Relaxed structures from a DFT study of interstitial Ni in SrTiO3 (Pm-3m)

They can include metastable forms and reference structures, such as a clean host or a free molecule. Learned potentials proposed many of the starting structures, and made any amorphous part.

A periodic cell (NiO78Sr26Ti26, charge +1, atomic moments summing to 1 μB), relaxed in r2SCAN:
131
Lattice="11.72 3.9067 0 0 11.72 -3.9067 3.9067 0 11.72" pbc="T T T"
O 7.826 9.733 -1.963
Ti 9.771 9.758 -1.952
O 11.705 13.688 -2.031
O 1.955 7.818 -1.941
O 5.842 7.812 -1.94
Ti 1.952 9.747 -1.933
Ti 5.886 9.742 -1.92
O 3.919 9.787 -1.917
O 11.722 9.77 -1.925
O 1.948 11.72 -1.912
O 5.922 11.714 -1.929
O 9.755 11.717 -1.949
Ti 9.748 13.65 -1.92
O 7.813 13.675 -1.835
O 1.894 1.997 -0.001
Sr 3.91 3.9 0.002
Sr 7.742 3.918 0.003
Sr 11.213 3.894 0.001
O 1.973 5.848 -0.001
O 5.837 5.853 0.001
O 9.734 5.882 0
Sr 3.906 7.806 0.007
Sr 7.818 7.803 0.01
Sr 11.702 7.796 0
O 1.89 9.762 -0.006
O 5.912 9.758 0.01
O 9.744 9.764 0.004
Sr 3.917 11.719 -0.012
Sr 7.812 11.707 0.016
Sr 11.718 11.712 0.008
O 9.839 13.664 0.007
O 3.921 1.929 1.873
Ti 1.953 5.863 1.949
O 7.797 5.882 1.95
O 1.948 7.81 1.942
O 3.901 9.768 1.888
Ti 9.763 9.768 1.948
O 11.722 9.755 1.925
O 1.958 11.721 1.947
O 7.813 13.668 1.885
Ti 1.954 1.974 1.969
Ti 5.881 1.978 1.988
O 1.96 3.899 1.961
O 5.864 3.904 1.959
O 9.71 3.911 1.98
O 3.905 5.86 1.973
Ti 5.852 5.873 1.961
Ti 9.74 5.885 1.984
O 11.707 5.854 1.986
O 5.847 7.814 1.959
O 9.759 7.816 1.96
Ti 1.95 9.768 1.951
Ti 5.853 9.77 1.961
O 7.808 9.767 2.001
O 5.855 11.719 1.959
O 9.773 11.717 1.961
Ti 9.767 13.673 1.954
O 11.72 13.678 2.021
O 2.01 1.96 3.9
O 5.785 1.96 3.915
Sr 3.911 3.916 3.91
Sr 7.811 3.924 3.92
Sr 11.707 3.91 3.894
O 5.868 5.859 3.91
O 9.726 5.872 3.913
Sr 3.901 7.803 3.904
Sr 7.805 7.815 3.913
Sr 11.728 7.811 3.9
O 5.802 9.76 3.914
O 9.807 9.753 3.899
O 13.665 9.768 3.903
Sr 3.895 11.721 3.919
Sr 7.826 11.716 3.919
Sr 11.722 11.703 3.894
O 9.693 13.682 3.899
O 13.748 13.666 3.898
O 11.72 13.671 5.741
O 3.908 5.861 5.84
O 11.725 5.859 5.812
Ti 5.858 9.746 5.845
Ti 9.793 9.741 5.83
O 7.826 9.772 5.827
O 5.864 11.721 5.82
O 9.823 11.714 5.833
Ti 13.651 13.648 5.826
Ti 9.784 13.697 5.827
O 3.911 1.951 5.925
Ti 5.863 1.951 5.862
O 5.865 3.91 5.87
O 9.76 3.909 5.852
Ti 5.86 5.856 5.864
O 7.811 5.87 5.889
Ti 9.77 5.859 5.866
Ti 13.68 5.857 5.853
O 5.853 7.822 5.855
O 9.774 7.809 5.853
O 13.685 7.813 5.855
O 11.736 9.743 5.863
O 3.892 9.79 5.94
Ti 13.681 9.754 5.853
O 13.669 11.722 5.855
O 5.924 1.958 7.819
Sr 3.906 3.914 7.806
Sr 7.815 3.914 7.806
Sr 11.722 3.92 7.797
O 5.84 5.873 7.814
O 9.789 5.862 7.81
O 13.62 5.868 7.803
Sr 3.902 7.82 7.812
Sr 7.831 7.83 7.813
Sr 11.715 7.823 7.804
O 5.92 9.73 7.815
O 9.799 9.743 7.813
O 13.696 9.774 7.812
Ni 5.859 11.725 7.814
Sr 8.319 11.73 7.813
Sr 11.79 11.708 7.811
O 9.892 13.679 7.813
O 13.547 13.668 7.813
O 3.895 1.934 9.73
Ti 5.86 1.973 9.746
O 13.612 3.913 9.741
O 7.811 5.857 9.738
Ti 13.646 5.884 9.734
O 7.829 1.939 9.844
O 5.858 3.903 9.752
O 9.778 3.909 9.762
Ti 5.86 5.859 9.766
Ti 9.761 5.869 9.766
O 11.707 5.893 9.776
O 13.691 7.814 9.753

A periodic cell (NiO78Sr26Ti26, charge +3, atomic moments summing to 0.9 μB), relaxed in r2SCAN:
131
Lattice="11.72 3.9067 0 0 11.72 -3.9067 3.9067 0 11.72" pbc="T T T"
O 5.95 13.69 -3.903
O 1.95 11.723 -2.131
O 1.956 7.83 -2.004
Ti 9.776 9.755 -1.953
O 9.767 11.715 -1.955
O 11.715 13.703 -1.982
O 0.009 5.865 -1.946
O 5.83 7.815 -1.943
Ti 1.959 9.683 -1.888
Ti 5.898 9.743 -1.93
O 7.83 9.729 -1.94
O 3.911 9.802 -1.938
O 5.925 11.715 -1.919
Ti 9.745 13.648 -1.917
O 7.813 13.674 -1.878
O 1.93 1.849 -0.001
Sr 3.942 3.913 0.007
Sr 7.731 3.915 0.006
Sr 11.168 3.899 -0.004
O 1.963 5.89 -0.016
O 5.856 5.864 0.009
O 9.715 5.881 -0.002
Sr 3.938 7.799 0.023
Sr 7.819 7.8 0.013
Sr 11.678 7.81 0.005
O 5.885 9.746 0.012
O 1.933 9.836 -0.025
O 9.765 9.761 0.002
Sr 3.942 11.722 0.006
Sr 7.821 11.709 0.006
Sr 11.688 11.704 0.022
O 9.795 13.658 0.008
O 3.915 1.923 1.922
O 1.956 3.899 1.891
Ti 1.949 5.913 1.937
O 1.955 7.827 1.915
O 3.906 9.773 1.925
Ti 5.86 9.768 1.935
Ti 9.764 9.769 1.946
O 11.727 9.761 1.939
O 5.862 11.716 1.935
Ti 5.889 1.981 1.987
Ti 1.956 2.055 2.015
O 5.86 3.91 1.97
O 9.706 3.911 1.978
O 11.716 5.836 1.965
O 3.903 5.856 1.955
Ti 5.853 5.876 1.971
O 7.796 5.887 1.974
Ti 9.737 5.885 1.989
O 5.841 7.823 1.997
O 9.774 7.814 1.957
Ti 1.951 9.792 1.972
O 7.811 9.758 1.982
O 9.766 11.717 1.965
Ti 9.767 13.674 1.954
O 11.725 13.674 1.968
O 1.978 1.892 3.88
O 5.827 1.97 3.922
Sr 3.926 3.929 3.923
Sr 7.823 3.913 3.916
Sr 11.679 3.913 3.917
O 1.959 5.86 3.882
O 5.855 5.861 3.931
O 9.746 5.873 3.913
Sr 3.887 7.792 3.89
Sr 7.83 7.798 3.899
Sr 11.703 7.83 3.914
O 5.837 9.829 3.933
O 9.787 9.755 3.901
Sr 3.872 11.718 3.901
Sr 7.854 11.714 3.897
Sr 11.71 11.714 3.898
O 9.738 13.69 3.899
O 13.707 13.658 3.891
Ti 5.863 1.928 5.842
O 7.809 1.953 5.846
O 9.768 3.91 5.849
O 11.723 5.869 5.831
O 13.693 7.805 5.817
Ti 5.858 9.666 5.798
Ti 9.796 9.742 5.824
O 11.738 9.74 5.84
O 7.818 9.792 5.849
Ti 13.68 9.751 5.843
O 9.828 11.717 5.835
O 13.674 11.717 5.843
Ti 13.644 13.647 5.826
Ti 9.787 13.699 5.823
O 11.721 13.674 5.785
O 3.908 1.947 5.888
O 5.858 3.893 5.899
O 13.672 3.911 5.878
Ti 5.864 5.807 5.877
O 3.911 5.865 5.858
O 7.807 5.866 5.875
Ti 9.769 5.858 5.867
Ti 13.674 5.86 5.878
O 5.858 7.822 5.923
O 9.76 7.813 5.857
O 3.9 9.797 5.891
O 5.863 11.718 6.038
O 5.882 1.884 7.839
Sr 3.875 3.922 7.79
Sr 7.845 3.922 7.792
Sr 11.713 3.919 7.807
O 5.85 5.83 7.83
O 9.769 5.866 7.811
O 13.648 5.881 7.801
Sr 3.872 7.807 7.806
Sr 7.855 7.816 7.808
Sr 11.715 7.827 7.801
O 9.82 9.746 7.816
O 13.678 9.763 7.805
O 5.884 9.872 7.815
Ni 5.86 11.721 7.814
Sr 8.366 11.727 7.817
Sr 11.802 11.712 7.807
O 13.584 13.657 7.81
Ti 5.854 2.038 9.701
O 13.61 3.913 9.732
Ti 13.635 5.884 9.743
O 3.903 1.919 9.751
O 7.819 1.924 9.796
O 5.858 3.891 9.817
O 9.766 3.913 9.768
Ti 5.86 5.86 9.767
O 7.805 5.855 9.759
Ti 9.757 5.872 9.767
O 11.704 5.898 9.754
O 13.704 7.812 9.756

A periodic cell (NiO36Sr12Ti12, charge +4, net moment 2 μB), relaxed in HSE06:
61
Lattice="3.9067 7.8133 3.9067 3.9067 3.9067 -7.8133 -3.9067 7.8133 -3.9067" pbc="T T T"
Ti 1.955 9.683 -9.667
Ti 1.958 13.77 -9.681
Sr -0.04 11.747 -7.852
Sr 0.007 7.803 -7.8
Sr 3.864 7.789 -7.806
O 1.926 9.828 -7.843
O 1.925 13.64 -7.844
Sr 3.878 15.663 -7.804
Ti -1.991 9.866 -5.981
O 3.91 5.84 -5.918
Ti 1.937 5.87 -5.874
O 1.981 7.821 -5.888
O 3.898 9.738 -5.927
Ti 1.947 9.826 -5.853
O 5.761 11.73 -5.897
Ti 1.935 13.684 -5.87
O 3.875 13.744 -5.894
Ti 5.797 13.679 -5.905
O 1.888 15.623 -5.891
O 3.879 17.583 -5.89
O -0.033 5.897 -5.822
O -0.001 9.775 -5.849
O 1.988 11.735 -5.849
O 0.001 13.617 -5.846
O -1.947 7.818 -5.705
Sr 0.011 3.947 -3.937
O 2.003 5.846 -3.903
O -1.99 6.066 -3.91
Ni -1.969 7.821 -3.916
Sr 0.552 7.831 -3.895
Sr 3.942 7.845 -3.911
O -1.945 9.575 -3.923
O 5.774 9.74 -3.926
O 2.009 9.808 -3.905
Sr -0.004 11.7 -3.938
Sr 3.839 11.706 -3.926
Sr 7.231 11.717 -3.94
O 1.952 13.72 -3.896
O 5.78 13.701 -3.927
O 1.951 17.531 -3.896
O -1.988 7.823 -2.127
Ti 1.914 13.59 -2.06
O -0.016 5.905 -1.981
O -0.013 9.736 -1.979
Ti 5.831 9.729 -1.984
O -1.947 11.7 -2.03
O 1.918 3.886 -1.911
Ti 1.98 5.869 -1.935
O 2.021 7.82 -1.937
Ti 1.982 9.774 -1.906
O 3.886 9.809 -1.905
O 5.802 11.724 -1.945
O 1.918 11.755 -1.895
O -0.016 13.722 -1.947
O 1.954 5.863 -0.017
Sr 0.015 7.819 -0.009
Sr 3.858 7.822 -0.016
O 1.923 9.779 -0.001
Ti 1.89 5.868 1.881
O 1.96 11.756 1.892
O 3.894 9.734 1.962

A periodic cell (NiO36Sr12Ti12, charge +3, net moment 1 μB), relaxed in HSE06:
61
Lattice="3.9067 7.8133 3.9067 3.9067 3.9067 -7.8133 -3.9067 7.8133 -3.9067" pbc="T T T"
Ti 1.948 9.665 -9.701
Ti 1.95 13.758 -9.712
O 1.895 9.844 -7.851
Sr 0.01 7.786 -7.796
Sr 3.864 7.763 -7.806
Sr -0.042 11.736 -7.846
O 1.965 13.605 -7.849
Sr 3.873 15.652 -7.803
O 3.901 9.737 -5.974
O 3.901 5.824 -5.859
Ti 1.937 5.854 -5.868
O 1.98 7.814 -5.899
Ti 1.951 9.808 -5.873
Ti -1.981 9.857 -5.941
O 5.774 11.72 -5.902
O 0.004 13.611 -5.887
Ti 1.937 13.667 -5.867
Ti 5.813 13.66 -5.902
O 1.888 15.611 -5.906
O 3.866 17.575 -5.901
O 0.01 9.761 -5.833
O 1.988 11.724 -5.828
O 3.872 13.725 -5.847
O -1.971 7.81 -5.668
Sr 0.011 3.946 -3.929
O 1.956 5.836 -3.901
O -1.943 5.969 -3.906
Ni -1.969 7.808 -3.913
Sr 0.538 7.84 -3.906
Sr 3.935 7.819 -3.912
O -1.994 9.648 -3.921
O 5.736 9.737 -3.921
O 2.047 9.785 -3.906
Sr 0.002 11.683 -3.932
Sr 3.846 11.703 -3.916
Sr 7.245 11.681 -3.922
O 1.912 13.731 -3.885
O 5.828 13.687 -3.926
O 1.981 17.492 -3.883
O -1.966 7.806 -2.159
O 0.002 9.734 -2.007
Ti 5.829 9.714 -1.955
Ti 1.922 13.578 -2.022
O 3.882 13.699 -1.968
O 1.932 3.877 -1.924
O 0.004 5.868 -1.918
Ti 1.968 5.862 -1.927
O 2.009 7.803 -1.925
Ti 1.972 9.761 -1.906
O 3.882 9.785 -1.854
O 1.93 11.737 -1.914
O 5.803 11.708 -1.928
O -0.032 13.695 -1.914
O 2.004 5.839 -0.012
Sr 0.006 7.811 -0.011
Sr 3.869 7.804 -0.004
O 1.872 9.777 -0.002
O 1.947 3.879 1.9
Ti 1.902 5.854 1.89
O 3.872 9.747 1.904
O 1.943 11.739 1.909

A periodic cell (NiO36Sr12Ti12, charge +2), relaxed in HSE06:
61
Lattice="3.9067 7.8133 3.9067 3.9067 3.9067 -7.8133 -3.9067 7.8133 -3.9067" pbc="T T T"
Ti 1.939 9.71 -9.718
Ti 1.946 13.706 -9.728
Sr -0.035 11.731 -7.859
Sr 0 7.788 -7.785
Sr 3.872 7.751 -7.818
O -1.887 9.707 -7.796
O 1.854 9.818 -7.844
O 2.007 13.629 -7.846
Sr 3.875 15.652 -7.813
O 3.9 9.741 -6.017
Ti 1.933 5.85 -5.868
O 1.976 7.815 -5.885
Ti -1.969 9.814 -5.924
Ti 1.955 9.797 -5.884
O 5.779 11.722 -5.902
O 0.006 13.614 -5.928
Ti 1.939 13.662 -5.867
O 1.889 15.618 -5.896
O 3.86 17.57 -5.945
O 3.894 5.837 -5.82
O -1.981 7.809 -5.759
O 0.015 9.766 -5.788
O 1.986 11.721 -5.837
O 3.868 13.722 -5.806
Sr 0.004 3.957 -3.918
O 1.923 5.841 -3.902
O -1.893 5.96 -3.904
Ni -1.97 7.807 -3.913
Sr 3.941 7.804 -3.912
Sr 0.509 7.852 -3.899
O -2.043 9.654 -3.923
O 2.086 9.769 -3.906
O 5.696 9.753 -3.92
Sr -0.001 11.68 -3.922
Sr 3.841 11.715 -3.917
Sr 7.274 11.67 -3.929
O 1.867 13.708 -3.888
O 5.861 13.682 -3.923
O -1.957 7.806 -2.068
O 0.008 9.757 -2.049
Ti 1.925 13.631 -2.007
O 3.892 13.687 -2.007
O 1.944 3.866 -1.932
O 0.01 5.843 -1.872
Ti 1.964 5.849 -1.926
O 2.002 7.799 -1.924
Ti 5.826 9.714 -1.948
Ti 1.969 9.787 -1.917
O 1.943 11.743 -1.929
O 5.808 11.713 -1.944
O -0.036 13.672 -1.871
O 3.882 9.785 -1.811
O 2.05 5.828 -0.01
Sr 0.003 7.812 -0.034
Sr 3.873 7.807 0.016
O 1.828 9.789 -0.003
O 1.934 3.872 1.915
Ti 1.905 5.832 1.899
Ti 1.914 9.768 1.909
O 3.863 9.771 1.861
O 1.93 11.749 1.921

A periodic cell (NiO36Sr12Ti12), relaxed in HSE06:
61
Lattice="3.9067 7.8133 3.9067 3.9067 3.9067 -7.8133 -3.9067 7.8133 -3.9067" pbc="T T T"
O -0.009 9.814 -9.783
O 1.894 7.785 -9.516
Sr -0.011 7.816 -7.769
Sr 3.891 7.828 -7.804
O 1.939 9.928 -7.81
Sr -0.002 11.744 -7.842
O 1.926 13.573 -7.848
Sr 3.819 15.602 -7.833
O 2 7.83 -5.97
O 1.989 15.643 -5.992
O 3.905 5.822 -5.943
Ti 1.915 5.89 -5.853
Ti 1.968 9.821 -5.918
O 3.917 9.836 -5.943
Ti 5.837 9.759 -5.874
O 3.892 13.646 -5.925
Ti 5.815 13.737 -5.889
O 0.002 5.92 -5.792
O 0.028 9.74 -5.816
Ti -1.957 9.79 -5.803
O 1.923 11.743 -5.751
Ti 1.938 13.689 -5.85
O 1.923 3.916 -5.745
O 5.803 7.839 -5.725
O -2.004 7.856 -5.725
Sr 0.072 3.89 -3.901
O 2.024 5.995 -3.913
Ni -1.958 7.144 -3.906
Sr 3.958 7.83 -3.895
Sr 0.417 7.936 -3.895
O 2.083 9.676 -3.925
O 5.786 9.887 -3.916
O -1.932 10.069 -3.917
Sr 0.017 11.742 -3.915
Sr 3.857 11.721 -3.943
Sr 7.384 11.808 -3.923
O 5.741 13.566 -3.892
O 1.991 13.825 -3.925
O 1.974 17.455 -3.891
O 2.019 11.699 -2.194
O 2.023 3.926 -2.123
O -1.879 7.853 -2.091
Ti -1.962 5.813 -1.975
O 0.018 5.799 -1.965
Ti -1.975 9.776 -1.992
O 0.029 9.835 -1.987
O -0.004 13.626 -1.957
O -0.011 2.025 -1.919
Ti 1.962 5.853 -1.934
O 3.926 5.915 -1.935
O 3.924 9.732 -1.883
Ti 1.988 9.83 -1.945
Ti 5.862 9.755 -1.91
Ti 1.937 13.635 -1.936
O 1.929 7.829 -1.843
O 1.976 5.736 -0.017
Sr -0.005 7.839 -0.047
Sr 3.906 7.819 0.029
O 1.954 9.957 0.003
O 1.937 13.148 0.003
O 1.988 7.831 1.832

A periodic cell (NiO36Sr12Ti12, charge +1, net moment 1 μB), relaxed in HSE06:
61
Lattice="3.9067 7.8133 3.9067 3.9067 3.9067 -7.8133 -3.9067 7.8133 -3.9067" pbc="T T T"
Ti 1.937 9.736 -9.757
Ti 1.944 13.674 -9.757
O 1.95 11.711 -9.72
Sr 3.87 7.768 -7.83
O -1.874 9.762 -7.81
O 1.843 9.762 -7.831
Sr -0.025 11.723 -7.846
O 2.007 13.68 -7.828
Sr 3.876 15.647 -7.823
O 3.898 9.742 -6.017
O 3.868 17.581 -5.963
Ti 1.936 5.853 -5.869
O 1.979 7.807 -5.881
O 5.846 7.8 -5.854
Ti 5.81 9.726 -5.902
Ti -1.968 9.788 -5.887
Ti 1.956 9.79 -5.905
O 1.98 11.712 -5.871
O 5.782 11.722 -5.906
O 0.003 13.624 -5.932
Ti 1.938 13.665 -5.868
O 1.896 15.626 -5.863
O 5.84 15.635 -5.853
O 3.896 5.83 -5.829
O 0.009 9.756 -5.772
O 3.872 13.712 -5.803
Sr 0.006 3.94 -3.905
O 1.924 5.848 -3.909
Ni -1.968 7.807 -3.915
Sr 3.95 7.796 -3.913
Sr 0.503 7.851 -3.894
O -2.041 9.814 -3.921
O 2.09 9.763 -3.913
O 5.693 9.76 -3.914
Sr -0.001 11.688 -3.913
Sr 3.832 11.725 -3.916
Sr 7.28 11.672 -3.934
O 1.869 13.656 -3.907
O 5.858 13.676 -3.918
Sr 3.9 15.612 -3.891
O 0.005 9.745 -2.058
O 1.942 3.887 -1.974
O 1.938 11.724 -1.975
Ti 1.928 13.663 -1.978
O 3.889 13.695 -1.998
O 1.927 15.625 -2.015
Ti 1.966 5.836 -1.929
O 0.005 5.856 -1.884
O 2.001 7.801 -1.922
Ti 5.826 9.727 -1.926
Ti 1.97 9.797 -1.929
O 5.804 11.719 -1.947
O -0.034 13.685 -1.863
O 3.885 9.781 -1.812
O 2.047 5.818 -0.01
Sr -0.007 7.818 -0.036
Sr 3.883 7.799 0.019
O 1.83 9.799 -0.004
O 2.011 13.614 -0.001
Ti 1.911 9.781 1.912
O 3.87 9.76 1.87

A periodic cell (NiO36Sr12Ti12, charge +4), relaxed in DD-RSH-CAM:
61
Lattice="3.9067 7.8133 3.9067 3.9067 3.9067 -7.8133 -3.9067 7.8133 -3.9067" pbc="T T T"
Ti 1.954 9.713 -9.678
Sr 3.859 7.799 -7.848
O 1.94 9.818 -7.848
Sr -0.036 11.735 -7.818
O 1.952 13.649 -7.848
Sr 3.902 15.686 -7.778
Ti -1.999 9.835 -5.959
O 1.974 3.932 -5.858
Ti 1.783 5.85 -5.881
O 3.898 5.861 -5.923
O 2.035 7.777 -5.87
O 0.033 9.764 -5.868
Ti 1.947 9.83 -5.869
O 3.9 9.756 -5.932
O 1.989 11.732 -5.853
O 5.763 11.723 -5.913
O 0.003 13.62 -5.865
Ti 1.939 13.688 -5.877
O 3.872 13.747 -5.892
Ti 5.797 13.697 -5.907
O 1.878 15.628 -5.88
O 3.864 17.539 -5.861
O -0.035 5.875 -5.83
O -1.973 7.815 -5.732
Sr -0.001 11.708 -3.971
Sr 3.816 11.704 -3.954
Sr 7.198 11.696 -3.996
Sr 0.004 3.947 -3.899
O 1.968 5.839 -3.899
O -2.01 6.064 -3.908
Ni -1.984 7.827 -3.913
Sr 0.572 7.861 -3.885
Sr 3.96 7.855 -3.881
O -1.916 9.587 -3.916
O 5.778 9.738 -3.918
O 2.022 9.808 -3.908
O 1.936 13.712 -3.893
O 5.762 13.681 -3.931
Sr 3.887 15.633 -3.896
O 1.942 17.541 -3.885
O -2.066 7.859 -2.092
O -0.012 5.91 -1.968
Ti 5.869 9.724 -1.964
O 0.021 9.759 -1.967
Ti 1.854 13.609 -2.049
O -0.045 13.672 -1.961
O 1.935 3.874 -1.913
Ti 1.978 5.861 -1.949
O 2.036 7.83 -1.941
Ti -1.793 9.838 -1.871
Ti 2.047 9.796 -1.9
O 3.902 9.836 -1.903
O 1.928 11.765 -1.897
O 1.951 5.844 -0.021
Sr 0.04 7.805 0.003
Sr 3.856 7.814 -0.003
O 1.933 9.792 -0.004
O 1.892 3.852 1.881
Ti 1.868 5.839 1.865
O 1.955 11.771 1.895
O 3.876 9.765 1.963

A periodic cell (NiO36Sr12Ti12, charge +3, net moment 1 μB), relaxed in DD-RSH-CAM:
61
Lattice="3.9067 7.8133 3.9067 3.9067 3.9067 -7.8133 -3.9067 7.8133 -3.9067" pbc="T T T"
Ti 1.947 9.674 -9.695
Ti 1.948 13.751 -9.705
O 1.903 9.833 -7.852
Sr -0.037 11.74 -7.854
Sr 0.005 7.781 -7.787
Sr 3.863 7.762 -7.802
O 1.96 13.614 -7.849
Sr 3.874 15.653 -7.8
O 3.901 9.74 -5.963
O 3.898 5.836 -5.864
Ti 1.937 5.854 -5.868
O 1.974 7.816 -5.893
Ti -1.98 9.848 -5.947
Ti 1.952 9.814 -5.875
O 5.779 11.719 -5.899
O 0.002 13.615 -5.88
Ti 1.937 13.668 -5.867
O 3.874 13.721 -5.853
O 1.89 15.609 -5.901
O 3.864 17.565 -5.895
O 0.012 9.77 -5.84
O 1.986 11.726 -5.833
O -1.972 7.81 -5.676
Sr 0.011 3.947 -3.932
O 1.96 5.842 -3.9
O -1.952 5.985 -3.907
Ni -1.968 7.808 -3.914
Sr 0.562 7.843 -3.902
Sr 3.948 7.826 -3.908
O -1.985 9.631 -3.92
O 5.747 9.741 -3.92
O 2.036 9.781 -3.907
Sr 0.001 11.682 -3.935
Sr 3.833 11.696 -3.92
Sr 7.22 11.679 -3.926
O 1.916 13.721 -3.885
O 5.823 13.68 -3.926
O 1.973 17.502 -3.882
O -1.965 7.806 -2.151
O 0.001 9.749 -2
Ti 5.829 9.707 -1.953
Ti 1.926 13.585 -2.03
O 3.886 13.687 -1.963
O 1.938 3.871 -1.927
O 0.002 5.855 -1.927
Ti 1.966 5.853 -1.923
O 2.003 7.803 -1.929
Ti 1.97 9.77 -1.901
O 3.882 9.783 -1.864
O 1.935 11.743 -1.913
O 5.809 11.707 -1.935
O -0.031 13.68 -1.921
O 1.993 5.84 -0.012
Sr 0.008 7.811 -0.014
Sr 3.867 7.804 -0.002
O 1.883 9.775 -0.002
O 1.941 3.873 1.899
Ti 1.903 5.845 1.886
Ti 1.908 9.762 1.908
O 3.874 9.761 1.913
O 1.938 11.745 1.913

A periodic cell (NiO36Sr12Ti12, charge +2), relaxed in DD-RSH-CAM:
61
Lattice="3.9067 7.8133 3.9067 3.9067 3.9067 -7.8133 -3.9067 7.8133 -3.9067" pbc="T T T"
Ti 1.947 9.71 -9.72
Ti 1.942 13.706 -9.729
Sr -0.028 11.729 -7.861
Sr -0.004 7.79 -7.782
Sr 3.872 7.754 -7.81
O 1.911 9.807 -7.847
O 1.965 13.645 -7.843
Sr 3.887 15.66 -7.811
O 3.899 9.744 -5.953
O 3.893 5.843 -5.857
Ti 1.935 5.851 -5.869
O 1.972 7.813 -5.876
Ti -1.977 9.813 -5.922
Ti 1.949 9.801 -5.886
O 1.979 11.722 -5.851
O 5.788 11.721 -5.89
O 0.003 13.621 -5.882
Ti 1.939 13.663 -5.868
O 3.873 13.714 -5.851
O 1.897 15.615 -5.882
O 3.861 17.567 -5.892
O -1.98 7.808 -5.757
O 0.013 9.77 -5.841
Sr 0.003 3.953 -3.926
O 1.958 5.85 -3.904
O -1.952 5.964 -3.906
Ni -1.97 7.809 -3.913
Sr 0.521 7.844 -3.898
Sr 3.951 7.818 -3.908
O -1.987 9.654 -3.92
O 5.754 9.741 -3.916
O 2.028 9.781 -3.909
Sr -0.013 11.674 -3.925
Sr 3.83 11.703 -3.919
Sr 7.26 11.675 -3.929
O 1.912 13.691 -3.889
O 5.827 13.674 -3.921
O 1.965 17.529 -3.887
O -1.959 7.808 -2.069
O 0.008 9.762 -1.994
Ti 1.929 13.63 -2.006
O 3.894 13.684 -1.967
O 1.944 3.87 -1.937
O 0.007 5.843 -1.927
Ti 1.965 5.846 -1.929
O 1.994 7.801 -1.938
Ti 5.832 9.712 -1.945
Ti 1.969 9.788 -1.908
O 3.884 9.78 -1.875
O 1.943 11.742 -1.922
O 5.812 11.715 -1.95
O -0.035 13.667 -1.927
O 1.988 5.835 -0.012
Sr 0.004 7.814 -0.03
Sr 3.871 7.803 0.012
O 1.886 9.778 -0.001
O 1.935 3.874 1.911
Ti 1.904 5.828 1.891
Ti 1.912 9.771 1.911
O 3.866 9.773 1.913
O 1.931 11.746 1.921

A periodic cell (NiO36Sr12Ti12), relaxed in DD-RSH-CAM:
61
Lattice="3.9067 7.8133 3.9067 3.9067 3.9067 -7.8133 -3.9067 7.8133 -3.9067" pbc="T T T"
O -0.003 9.799 -9.782
O 1.908 7.787 -9.556
Sr -0.011 7.815 -7.774
Sr 3.888 7.821 -7.806
O 1.944 9.89 -7.807
Sr -0.005 11.74 -7.835
O 1.937 13.604 -7.847
Sr 3.824 15.608 -7.834
O 1.982 15.64 -5.961
O 3.907 5.841 -5.922
Ti 1.916 5.888 -5.853
O 1.985 7.826 -5.939
Ti 1.968 9.819 -5.925
O 3.916 9.816 -5.929
Ti 5.836 9.762 -5.876
O 3.898 13.657 -5.918
Ti 5.815 13.736 -5.89
O 1.934 3.914 -5.771
O 0 5.904 -5.805
O 5.821 7.839 -5.759
O -1.986 7.85 -5.769
Ti -1.956 9.787 -5.803
O 0.025 9.758 -5.824
O 1.935 11.739 -5.787
Ti 1.938 13.686 -5.842
Sr 0.072 3.895 -3.898
O 2.009 5.963 -3.914
Ni -1.955 7.235 -3.91
Sr 3.958 7.829 -3.898
Sr 0.418 7.931 -3.894
O 2.07 9.706 -3.921
O 5.799 9.853 -3.918
O -1.938 10.024 -3.917
Sr 0.008 11.732 -3.912
Sr 3.854 11.721 -3.938
Sr 7.382 11.799 -3.917
O 5.756 13.594 -3.89
O 1.98 13.785 -3.932
O 1.973 17.488 -3.899
O 2.008 11.699 -2.16
O 2.002 3.927 -2.084
O -1.903 7.847 -2.055
Ti -1.961 5.816 -1.989
O 0.01 5.817 -1.96
Ti -1.974 9.774 -1.984
O 0.029 9.814 -1.981
O 0.004 13.64 -1.959
O -0.005 2.007 -1.928
Ti 1.963 5.856 -1.936
O 3.924 5.897 -1.946
O 1.942 7.824 -1.868
O 3.923 9.742 -1.89
Ti 1.989 9.832 -1.946
Ti 5.859 9.752 -1.911
Ti 1.937 13.637 -1.922
O 1.972 5.776 -0.017
Sr -0.002 7.839 -0.048
Sr 3.902 7.819 0.032
O 1.957 9.921 0.003
O 1.942 13.198 0.002
O 1.975 7.826 1.858

A periodic cell (NiO36Sr12Ti12, charge +1, net moment 1 μB), relaxed in DD-RSH-CAM:
61
Lattice="3.9067 7.8133 3.9067 3.9067 3.9067 -7.8133 -3.9067 7.8133 -3.9067" pbc="T T T"
Ti 1.94 9.732 -9.753
Ti 1.944 13.68 -9.751
O 1.946 11.715 -9.727
Sr -0.026 11.727 -7.853
Sr 3.868 7.761 -7.824
O -1.91 9.765 -7.811
O 1.88 9.759 -7.83
O 1.975 13.692 -7.826
Sr 3.881 15.657 -7.821
O 3.899 9.746 -5.972
Ti 1.936 5.853 -5.868
O 1.97 7.806 -5.877
O 5.842 7.804 -5.855
Ti 5.811 9.727 -5.905
Ti -1.971 9.791 -5.89
Ti 1.956 9.792 -5.91
O 1.971 11.713 -5.887
O 5.795 11.723 -5.9
O 0.002 13.632 -5.902
Ti 1.938 13.666 -5.868
Ti 5.816 13.691 -5.898
O 5.84 15.634 -5.853
O 3.869 17.576 -5.92
O 3.898 5.841 -5.849
O 0.007 9.76 -5.816
O 3.874 13.704 -5.833
O 1.905 15.625 -5.848
Sr 0.008 3.947 -3.912
O 1.943 5.855 -3.911
Ni -1.969 7.808 -3.914
Sr 0.479 7.846 -3.894
Sr 3.953 7.809 -3.905
O -2.004 9.807 -3.921
O 2.046 9.77 -3.914
O 5.737 9.753 -3.913
Sr -0.006 11.678 -3.914
Sr 3.829 11.712 -3.924
Sr 7.304 11.676 -3.935
O 1.902 13.644 -3.909
O 5.841 13.668 -3.915
Sr 3.901 15.608 -3.884
O 1.942 3.888 -1.976
O 0.001 9.752 -2.016
O 1.942 11.719 -1.972
O 5.814 11.72 -1.951
Ti 1.929 13.656 -1.985
O 3.887 13.684 -1.979
O 1.93 15.621 -2.008
O 0 5.85 -1.916
Ti 1.967 5.832 -1.932
O 1.988 7.799 -1.928
Ti 5.825 9.727 -1.92
Ti 1.97 9.797 -1.926
O 3.885 9.778 -1.856
O -0.03 13.677 -1.905
O 2.004 5.815 -0.012
Sr -0.004 7.819 -0.04
Sr 3.88 7.797 0.023
O 1.873 9.801 -0.002
O 1.974 13.623 -0.001
O 3.875 9.766 1.901
